Relaxed structures: MoWN2

The Mo and W atoms of MoWN2 were arranged in different patterns on the sites that they share. All patterns used one cell of 12 atoms with 6 of these sites, and the atoms and the lattice relaxed.

MoWN2 (P-6m2), P-6m2 order with 8% unlike pairs, relaxed in r2SCAN (VASP):
{"group": "P-6m2", "cell": {"a": 2.861, "c": 17.254}, "sites": [["Mo", "1a", 0, 0, 0], ["Mo", "2g", 0, 0, 0.165], ["N", "2i", "2/3", "1/3", 0.0825], ["N", "2i", "2/3", "1/3", 0.2518], ["N", "2i", "2/3", "1/3", 0.4157], ["W", "1b", 0, 0, 0.5], ["W", "2g", 0, 0, 0.3321]]}

MoWN2 (P-6m2), P-6m2 order with 8% unlike pairs, relaxed in PBEsol (GPAW):
{"group": "P-6m2", "cell": {"a": 2.842, "c": 17.117}, "sites": [["Mo", "1a", 0, 0, 0], ["Mo", "2g", 0, 0, 0.165], ["N", "2i", "2/3", "1/3", 0.0824], ["N", "2i", "2/3", "1/3", 0.2511], ["N", "2i", "2/3", "1/3", 0.4156], ["W", "1b", 0, 0, 0.5], ["W", "2g", 0, 0, 0.3319]]}

MoWN2 (P-6m2), P-6m2 order with 25% unlike pairs, relaxed in r2SCAN (VASP):
{"group": "P-6m2", "cell": {"a": 2.86, "c": 5.763}, "sites": [["Mo", "1b", 0, 0, 0.5], ["N", "2i", "2/3", "1/3", 0.2402], ["W", "1a", 0, 0, 0]]}

MoWN2 (P-6m2), P-6m2 order with 25% unlike pairs, relaxed in PBEsol (GPAW):
{"group": "P-6m2", "cell": {"a": 2.843, "c": 5.711}, "sites": [["Mo", "1b", 0, 0, 0.5], ["N", "2i", "2/3", "1/3", 0.2417], ["W", "1a", 0, 0, 0]]}

MoWN2 (P3m1), relaxed in r2SCAN (VASP):
{"group": "P3m1", "cell": {"a": 2.862, "c": 17.27}, "sites": [["Mo", "1a", 0, 0, 0.0838], ["Mo", "1a", 0, 0, 0.2483], ["Mo", "1a", 0, 0, 0.5823], ["N", "1c", "2/3", "1/3", 0.1667], ["N", "1c", "2/3", "1/3", 0.3348], ["N", "1c", "2/3", "1/3", 0.4946], ["N", "1c", "2/3", "1/3", 0.6698], ["N", "1c", "2/3", "1/3", 0.8333], ["N", "1c", "2/3", "1/3", 0.9959], ["W", "1a", 0, 0, 0.415], ["W", "1a", 0, 0, 0.7492], ["W", "1a", 0, 0, 0.9166]]}

MoWN2 (P3m1), relaxed in PBEsol (GPAW):
{"group": "P3m1", "cell": {"a": 2.843, "c": 17.122}, "sites": [["Mo", "1a", 0, 0, 0.0838], ["Mo", "1a", 0, 0, 0.2483], ["Mo", "1a", 0, 0, 0.5822], ["N", "1c", "2/3", "1/3", 0.1666], ["N", "1c", "2/3", "1/3", 0.3345], ["N", "1c", "2/3", "1/3", 0.4952], ["N", "1c", "2/3", "1/3", 0.6689], ["N", "1c", "2/3", "1/3", 0.8332], ["N", "1c", "2/3", "1/3", 0.9967], ["W", "1a", 0, 0, 0.4151], ["W", "1a", 0, 0, 0.749], ["W", "1a", 0, 0, 0.9167]]}
